Monoclinic Zr2In from first principles

The starting structure is a calculated one from the Alexandria database (agm003197604).

We optimised the atoms and lattice with plane-wave r2SCAN in our DFT code, keeping the symmetry. We then ran the hybrid HSE06 (our DFT code) on the result. For comparison we relaxed it with PBEsol (our DFT code) and the machine-learned potential MACE-MPA-0.

Computing times, on virtual CPUs of a shared AMD EPYC server
Method | k-points | One run
r2SCAN (our DFT code) | 11×11×5 | 1.7 min on 1 CPU
r2SCAN (VASP) | 11×11×5 | not given
PBEsol (our DFT code) | 11×11×5 | 51 s on 1 CPU
r2SCAN (our DFT code, second run) | 11×11×5 | 69 s on 1 CPU
v2-sregTM (VASP) | 11×11×5 | not given
HSE06 (our DFT code) | 10×10×5 | 2 min on 8 CPUs
HSE03 (our DFT code) | 10×10×5 | 50 s on 8 CPUs
MACE-MPA-0 | n/a | under 1 s on 1 CPU
One run is the wall time to compute the 6-atom cell from scratch, at fixed geometry with those k-points, plus any analysis of its bands, orbitals and charges, which differs between methods.

HSE06 tends to make a metal's bands too wide and its moments too large, so a GGA is often nearer to measurement. The density of states is a broadened average over interpolated bands, and can be 20% or more from the value at the Fermi level itself.

Property | r2SCAN | HSE06 | PBEsol | MACE-MPA-0
Formation energy (eV/atom) | −0.308 | n/a | −0.271 | −0.232
Volume per atom (Å³) | 22.72 | n/a | 21.89 | 22.54
Bulk modulus (GPa) | n/a | n/a | 99 | 96
Density of states at E_F (states/eV per atom) | 0.58 | 0.44 | 0.70 | n/a
Shear modulus (GPa) | n/a | n/a | 28 | 40
Debye temperature from elasticity (K) | n/a | n/a | 230 | 276
Highest phonon at Γ (cm⁻¹) | n/a | n/a | 200 | 166

It has no band gap in r2SCAN, and the states at the Fermi level are mainly Zr d. It has none in HSE06 or HSE03 either.

At 0 K, PBEsol finds no imaginary vibration at the zone centre.

The crystal is monoclinic (C2/m). Its primitive cell in fractional coordinates:
a, b, c = 3.282, 6.204, 7.177 Å; α, β, γ = 104.21°, 90°, 105.34°
Zr 0.8569 0.7139 0.9672
Zr 0.1431 0.2861 0.0328
Zr 0.8108 0.6216 0.3731
Zr 0.1892 0.3784 0.6269
In 0.5295 0.0591 0.3006
In 0.4705 0.9409 0.6994